Crystal record: MgYLa2O (P4/mmm)

This crystal was built from MgYSc2O (P4/mmm) by replacing Sc by La.

How was it computed?
r2SCAN: meta-GGA DFT (our DFT code), gave the structure
PBEsol: plane-wave DFT (our DFT code), relaxed for itself

Computing times, on virtual CPUs of a shared AMD EPYC server
Method | k-points | One run
r2SCAN (our DFT code) | 8×8×7 | 29 s on 1 CPU
PBEsol (our DFT code) | 8×8×7 | 18 s on 1 CPU
SCAN (VASP) | 8×8×7 | not given
MS-PBEl (VASP) | 8×8×7 | not given
HSE06 (our DFT code) | 7×7×6 | 36 s on 4 CPUs
HSEsol (our DFT code) | 7×7×6 | 27 s on 4 CPUs
One run is the wall time to compute the 5-atom cell from scratch, at fixed geometry with those k-points, plus any analysis of its bands, orbitals and charges, which differs between methods.

The plasma energy is the unscreened one, from the bands' slopes on the Fermi surface, which was sampled on a fine grid of its own, and not on the k-mesh. It is not the plasmon's energy, which is shifted by transitions between bands. Among metals that have been measured, Drude fits to optical data mostly come within 10% of such values for simple and noble metals. They are up to about 40% lower for transition metals and their compounds, and lower still for strongly correlated ones. The mean over directions is a root mean square. The resistivity is only the part that phonons cause in a perfect, ordered crystal, by the Boltzmann equation with harmonic phonons and no thermal expansion. In tests, half of 74 compounds measured 1.1 to 2 times r2SCAN's value, or 1.2 to 2.1 times PBEsol's, in part from their defects. A quarter measured more, carbides often several times as much, and a few about a third less than was computed. Oxides are less sure: in IrO₂, both functionals give only about a quarter of a clean crystal's value. The mean over directions is the inverse of the mean conductivity, and is near a polycrystal's value.

Where are the atoms?
data_MgYLa2O
_symmetry_space_group_name_H-M 'P4/mmm'
_symmetry_Int_Tables_number 123
_cell_length_a 5.218
_cell_length_b 5.218
_cell_length_c 4.693
_cell_angle_alpha 90
_cell_angle_beta 90
_cell_angle_gamma 90
loop_
_atom_site_label
_atom_site_fract_x
_atom_site_fract_y
_atom_site_fract_z
O1 0 0 0.5
Mg1 0.5 0.5 0
La1 0 0.5 0.5
Y1 0 0 0

What is known of its stability?
At 0 K, r2SCAN finds no imaginary vibration in a supercell of 60 atoms, though the machine-learned potential MACE-MPA-0 finds a vibration that is very soft or unstable.

What does the calculation predict?
Formation energy (eV/atom): r2SCAN gives −1.306, PBEsol gives −1.237
Volume per atom (Å³): r2SCAN gives 25.56, PBEsol gives 24.45
Resistivity from phonons at 300 K (mean over directions), in μΩ cm: r2SCAN gives 49.5, PBEsol gives 32.7
Drude plasma energy (mean over directions), in eV: r2SCAN gives 3.87, PBEsol gives 4.24

It has no band gap in r2SCAN, and the states at the Fermi level are mainly La d and Y d. It has none in HSE06 or HSEsol either.